Crystal record: In2ClI (C2/m)

The starting structure is that of InI (Cmcm), with 1/2 of the I replaced by Cl in one ordered arrangement.

The geometry is from PBEsol (our DFT code, 420 eV cutoff) under symmetry constraints. Single-point runs followed with the hybrid PBEsol0 (our DFT code) and LAK (VASP). Values from the machine-learned potential PET-OMat-S follow a separate relaxation.

Computing times, on virtual CPUs of a shared Intel Xeon (Granite Rapids) server
Method | k-points | One run
PBEsol (our DFT code) | 6×6×3 | 82 s on 1 CPU
LAK (VASP) | 6×6×3 | not given
PBEsol0 (our DFT code) | 3×3×2 | 3.3 min on 1 CPU
PET-OMat-S | n/a | under 1 s on 1 CPU
One run is the wall time to compute the 8-atom cell from scratch, at fixed geometry with those k-points, plus any analysis of its bands, orbitals and charges, which differs between methods.

Spin-orbit coupling is left out of the properties listed below, though the crystal holds I. The formation energy's elemental references include the I2 molecule. In PBEsol, the conduction edge lies off the points of symmetry and was only roughly located, which at times puts the electron mass 10% or more off.

The crystal is monoclinic (C2/m). Its primitive cell in POSCAR format:
In2ClI
1.0
7.6127 -2.246 0.1392
7.6127 2.246 0.1392
-5.362 0 7.2654
Cl In I
2 4 2
Direct
0.1618 0.1618 0.5409
0.8382 0.8382 0.4591
0.6091 0.6091 0.7121
0.3937 0.3937 0.7394
0.6063 0.6063 0.2606
0.3909 0.3909 0.2879
0.8635 0.8635 0.989
0.1365 0.1365 0.011

Property | Method and value
Band gap (eV) | PBEsol gives 0.98, PBEsol0 gives 1.92, LAK gives 1.45
Formation energy (eV/atom) | PBEsol gives −0.694, PET-OMat-S gives −0.778
Volume per atom (Å³) | PBEsol gives 31.48, PET-OMat-S gives 35.82
Bulk modulus (GPa) | PBEsol gives 20, PET-OMat-S gives 10
Harmonic-mean electron mass (m_e) | PBEsol gives 0.191
Shear modulus (GPa) | PBEsol gives 8, PET-OMat-S gives 5
Debye temperature from elasticity (K) | PBEsol gives 135, PET-OMat-S gives 105

In PBEsol the valence edge is mainly In s and I p.

At 0 K, PBEsol finds no imaginary vibration at the zone centre.